Relaxed structures: Fe4Pd4Ni5

In Fe4Pd4Ni5, every Ni atom was replaced by Mn, Co or Pt. Each began in the structure of Fe4Pd4Ni5, and the atoms and the lattice relaxed within its symmetry.

Fe4Pd4Pt5 (I4/m), held on the lattice of Fe4Pd4Ni5, spin-polarized, relaxed in PBEsol (Quantum ESPRESSO):
{"group": "I4/m", "cell": {"a": 9.351, "c": 3.617}, "sites": [["Fe", "8h", 0.1534, 0.2331, 0], ["Pd", "8h", 0.0825, 0.6178, 0], ["Pt", "2a", 0, 0, 0], ["Pt", "8h", 0.0479, 0.8062, 0.5]]}
